Relaxed structures: Hf2NP

Films of Hf2NP with (11-20) faces were cut to different thicknesses. Each has the bulk's composition, and bare surfaces. Indices refer to the conventional cell of the ordered crystal (R-3m). The in-plane lattice was held at the bulk's, and all atoms relaxed.

The (11-20) surface of Hf2NP (R-3m), 3.4 Å film, relaxed in PBE (VASP):
8
Lattice="6.1694 -0.0028 0 -1.8803 5.5958 0 0 0 14.7033" pbc="T T F"
P 3.085 -0.001 5.978
Hf 0.988 1.531 6.86
N -0.94 2.798 6.893
Hf 3.301 4.062 6.86
N 0 0 7.81
Hf 4.241 1.264 7.843
Hf 0.048 4.329 7.843
P 2.145 2.796 8.725

The (11-20) surface of Hf2NP (R-3m), 5.1 Å film, relaxed in PBE (VASP):
12
Lattice="6.1694 -0.0028 0 -1.8803 5.5958 0 0 0 16.4066" pbc="T T F"
P 3.085 -0.001 6.149
Hf 0.744 1.387 6.659
N -0.94 2.798 6.738
Hf 3.545 4.206 6.659
N 0 0 8.203
Hf 4.23 1.408 8.203
P 2.145 2.796 8.203
Hf 0.059 4.185 8.203
Hf 0.744 1.387 9.748
N -0.94 2.798 9.668
Hf 3.545 4.206 9.748
P 3.085 -0.001 10.257

The (11-20) surface of Hf2NP (R-3m), 6.8 Å film, relaxed in PBE (VASP):
16
Lattice="6.1694 -0.0028 0 -1.8803 5.5958 0 0 0 18.1099" pbc="T T F"
P 3.085 -0.001 6.168
Hf 0.779 1.349 6.676
Hf 3.51 4.244 6.676
N -0.94 2.798 6.767
P 2.145 2.796 8.136
N 0 0 8.174
Hf 4.29 1.42 8.165
Hf -0.001 4.173 8.165
Hf 0.939 1.376 9.945
N -0.94 2.798 9.936
Hf 3.35 4.217 9.945
P 3.085 -0.001 9.974
N 0 0 11.343
Hf 4.45 1.446 11.434
Hf -0.161 4.147 11.434
P 2.145 2.796 11.942
